Tetragonal Ag2GaAlO4 from first principles

The starting structure is a calculated one from the Alexandria database (agm004785673).

Our DFT code relaxed the cell in r2SCAN, with our DFT code's soft PAW datasets, plane waves to 500 eV, Gaussian smearing of 0.02 eV. That geometry also served for the hybrid HSE06 (our DFT code). A copy was also relaxed with PBEsol (our DFT code) and the machine-learned potential PET-OMat-S+D3(BJ).

Computing times, on virtual CPUs of a shared AMD EPYC server
Method | k-points | One run
r2SCAN (our DFT code) | 7×7×7 | 56 s on 1 CPU
PBEsol (our DFT code) | 7×7×7 | 25 s on 1 CPU
MVS (VASP) | 7×7×7 | not given
TPSS (VASP) | 7×7×7 | not given
HSE06 (our DFT code) | 4×4×4 | 44 s on 1 CPU
DD-r2SCANH (our DFT code) | 4×4×4 | 86 s on 1 CPU
PET-OMat-S+D3(BJ) | n/a | under 1 s on 1 CPU
One run is the wall time to compute the 8-atom cell from scratch, at fixed geometry with those k-points, plus any analysis of its bands, orbitals and charges, which differs between methods. One run of DD-r2SCANH (our DFT code) leaves out the run for its permittivity.

The crystal is tetragonal (I-4). Its primitive cell in extended XYZ format, in Å:
8
Lattice="-2.5213 2.5213 4.1163 2.5213 -2.5213 4.1163 2.5213 2.5213 -4.1163" pbc="T T T"
O 1.292 -0.771 5.174
O 1.75 1.229 -1.058
O 1.229 3.292 1.058
O 0.771 1.292 3.059
Al 0 2.521 2.058
Ga 0 0 4.116
Ag 0 0 0
Ag 2.521 0 2.058

Al has 4 O at 1.76 Å; Ga has 4 O at 1.84 Å; Ag has 4 O at 2.39 Å.

Property | Method and value
Band gap (eV) | r2SCAN gives 0.84, HSE06 gives 2.00, PBEsol gives 0.20
Formation energy (eV/atom) | r2SCAN gives −1.714, PBEsol gives −1.518
Volume per atom (Å³) | r2SCAN gives 13.08, PBEsol gives 12.96, PET-OMat-S+D3(BJ) gives 13.23
Harmonic-mean electron mass (m_e) | r2SCAN gives 0.297
Highest TO phonon at Γ (cm⁻¹) | PBEsol gives 755, PET-OMat-S+D3(BJ) gives 757

In r2SCAN the gap is indirect; the valence edge is mainly Ag d and O p; the conduction edge is mainly Ag s and O s. The hybrid DD-r2SCANH in our DFT code disagrees on the band gap, giving 2.94 eV.

At 0 K, PBEsol finds it unstable against strain.